Relaxed structures: YScTa2Ga4As4

One point defect at a time was put into YScTa2Ga4As4: As vacancy (14-fold site); Ta vacancy. The perfect cell has 24 atoms. Its lattice was held, and the atoms relaxed.

A neutral As vacancy (14-fold site) in YScTa2Ga4As4 (C222), 24-atom cell, relaxed in PBEsol (GPAW):
23
Lattice="-0.1573 6.3278 5.1576 6.3298 -0.0057 -5.1576 -0.1573 6.3278 -5.1576" pbc="T T T"
Ta 6.147 6.332 -7.717
Y 6.244 3.213 -6.408
As 4.12 7.46 -6.093
Ga 0.827 7.328 -5.123
Ga 5.133 5.337 -5.025
As 5.19 2.071 -3.868
As 0.802 4.066 -3.868
Sc 2.882 6.196 -3.868
Ga 1.969 8.426 -2.711
Ga 3.881 10.528 -2.69
Ga 2.061 2.08 -2.577
Ga 4.062 4.169 -2.613
As 4.116 7.464 -1.643
As 2.017 5.387 -1.302
Y -0.181 9.486 -1.328
As 1.937 11.64 -1.277
Ta 3.001 3.252 -0.088
Ga 5.117 5.271 -0.001
Ta 2.939 9.464 -0.02
Ga 0.858 7.305 0.111
As 1.008 4.277 1.289
Sc 3.04 6.358 1.289
Ta -0.065 6.245 2.667

A neutral Ta vacancy in YScTa2Ga4As4 (C222), 24-atom cell, relaxed in PBEsol (GPAW):
23
Lattice="-0.1573 6.3278 5.1576 6.3298 -0.0057 -5.1576 -0.1573 6.3278 -5.1576" pbc="T T T"
Y 6.247 3.197 -6.506
As 3.953 7.307 -6.421
Ga 5.008 11.59 -5.139
Ga 5.079 5.231 -4.974
As 5.161 2.135 -3.9
As 1.012 4.187 -3.9
Sc 2.994 6.338 -3.876
As 5.065 8.43 -3.893
Ga 2.14 2.103 -2.574
Ga 4.032 4.219 -2.574
Ga 2.047 8.497 -2.638
Ga 3.811 10.481 -2.638
As 2.062 5.343 -1.263
As 3.98 7.28 -1.298
Y -0.232 9.453 -1.348
As 1.878 11.698 -1.298
Ta 2.929 9.489 -0.071
Ga 1.007 1.06 0.018
Ta 3.086 3.161 -0.028
Ga 0.936 7.419 0.184
As 0.95 4.22 1.264
Sc 3.021 6.312 1.282
Ta -0.157 6.328 2.591
